Crystal record: YSi2Ge2 (P-3m1)

This crystal was built from YAl2Ge2 (P-3m1) by replacing Al by Si.

Method
Structure relaxed by r2SCAN in our DFT code. Relaxed separately: PBEsol (our DFT code).

Computing times, on virtual CPUs of a shared AMD EPYC server
Method | k-points | One run
r2SCAN (our DFT code) | 9×9×5 | 30 s on 1 CPU
PBEsol (our DFT code) | 9×9×5 | 23 s on 1 CPU
MS2 (GPAW) | 9×9×5 | not given
HSE06 (our DFT code) | 7×7×4 | 47 s on 2 CPUs
One run is the wall time to compute the 5-atom cell from scratch, at fixed geometry with those k-points, plus any analysis of its bands, orbitals and charges, which differs between methods.

The plasma energy is the unscreened one, from the bands' slopes on the Fermi surface, which was sampled on a fine grid of its own, and not on the k-mesh. It is not the plasmon's energy, which is shifted by transitions between bands. Among metals that have been measured, Drude fits to optical data mostly come within 10% of such values for simple and noble metals. They are up to about 40% lower for transition metals and their compounds, and lower still for strongly correlated ones. The mean over directions is a root mean square. The product ρλ of resistivity and mean free path follows from the Fermi surface alone, which was sampled on a fine grid of its own, and not on the k-mesh. It assumes one mean free path λ for all electrons, and gives neither ρ nor λ by itself. The smaller it is, the less resistivity a thin film's or wire's surfaces add. As a guide to real films it is rough: among metals that have been measured, fits to resistivity against thickness match it for some, and are larger for most, at times tenfold. The mean over directions is a harmonic one, and can be far from the value in any one direction: here the values in the basal plane and along c differ by a factor of up to 1.6.

Structure
The crystal is trigonal, P-3m1 (No. 164), with a = 4.334 Å, c = 6.182 Å. Its sites are Si 2d (1/3, 2/3, 0.275); Ge 2d (2/3, 1/3, 0.328); Y 1a (0, 0, 0).

Stability
At 0 K, the machine-learned potential MACE-MPA-0 finds it unstable against strain.

Properties
Method | Formation energy (eV/atom) | Volume per atom (Å³) | Drude plasma energy (mean over directions), in eV | Resistivity times mean free path, ρλ (mean over directions), in 10⁻¹⁶ Ω m²
r2SCAN | −0.127 | 20.11 | 6.20 | 10.8
PBEsol | −0.212 | 19.57 | 6.32 | 10.1

It has no band gap in r2SCAN. It has none in HSE06 either. VdW-DF2 in the program VASP disagrees on the volume per atom, giving 22.83 Å³.